Relaxed structures: Sc2InAlN4

In Sc2InAlN4 at 5 GPa, every In atom was replaced by Ga or Y. Each began in the structure of Sc2InAlN4, and the atoms and the lattice relaxed at 5 GPa within its symmetry.

Sc2GaAlN4 (Pmmm), at 5 GPa, relaxed in PBEsol (VASP):
{"group": "Pmmm", "cell": {"a": 3.04, "b": 4.314, "c": 6.087}, "sites": [["Al", "1h", 0.5, 0.5, 0.5], ["Ga", "1f", 0.5, 0.5, 0], ["N", "1b", 0.5, 0, 0], ["N", "1d", 0.5, 0, 0.5], ["N", "2r", 0, 0.5, 0.2613], ["Sc", "2q", 0, 0, 0.2512]]}

Sc2YAlN4 (Pmmm), at 5 GPa, relaxed in PBEsol (VASP):
{"group": "Pmmm", "cell": {"a": 3.114, "b": 4.552, "c": 6.25}, "sites": [["Al", "1h", 0.5, 0.5, 0.5], ["N", "1b", 0.5, 0, 0], ["N", "1d", 0.5, 0, 0.5], ["N", "2r", 0, 0.5, 0.2787], ["Sc", "2q", 0, 0, 0.2607], ["Y", "1f", 0.5, 0.5, 0]]}
